Computed properties of Sc2Nb2Al3GaSb4 (Cm)

Sc2Nb2Al3GaSb4 was built from ScNbGa2Sb2 (Amm2; itself made from ZrGe2 by substitution) by replacing 75% of the Ga by Al in an ordered pattern.

How was it computed?
Structure relaxed by PBEsol in the program VASP. Relaxed separately: the machine-learned potential MACE-MPA-0.

Computing times, on virtual CPUs of a shared server
Method | k-points | One run
PBEsol (VASP) | 5×5×4 | 5.9 min on 2 CPUs
MACE-MPA-0 | n/a | under 1 s on 1 CPU
One run is the wall time to compute the 12-atom cell from scratch, at fixed geometry with those k-points, plus any analysis of its bands, orbitals and charges, which differs between methods.

The density of states is a broadened average over interpolated bands, and can be 20% or more from the value at the Fermi level itself.

Where are the atoms?
The crystal is monoclinic (Cm). Its primitive cell in extended XYZ format, in Å:
12
Lattice="3.9815 -3.9389 -0.0002 -3.9815 -3.9389 -0.0002 0 1.9691 -7.3869" pbc="T T T"
Sc 2.028 -3.939 -1.426
Sc -2.028 -3.939 -1.426
Al 0 -5.861 -1.14
Al 0 -2.016 -1.126
Al 0 -3.941 -3.636
Ga 0 0.004 -3.638
Nb 0 -5.915 -5.758
Nb 0 -1.966 -5.758
Sb 1.984 -3.94 -6.573
Sb -1.984 -3.94 -6.573
Sb 1.988 -1.968 -3.635
Sb -1.988 -1.968 -3.635

What does the calculation predict?
Formation energy (eV/atom): PBEsol gives −0.318, MACE-MPA-0 gives −0.269
Volume per atom (Å³): PBEsol gives 19.31, MACE-MPA-0 gives 19.92
Density of states within 0.4 eV of E_F (states/eV per atom): PBEsol gives 0.44

It has no band gap in PBEsol, and the states at the Fermi level are mainly Nb d and Sc d.

What is known of its stability?
At 0 K, MACE-MPA-0 finds a vibration that is very soft or unstable. Its PBEsol energy of mixing from ScNbGa2Sb2 and ScNbAl2Sb2 in the Amm2 structure is +16 meV/atom.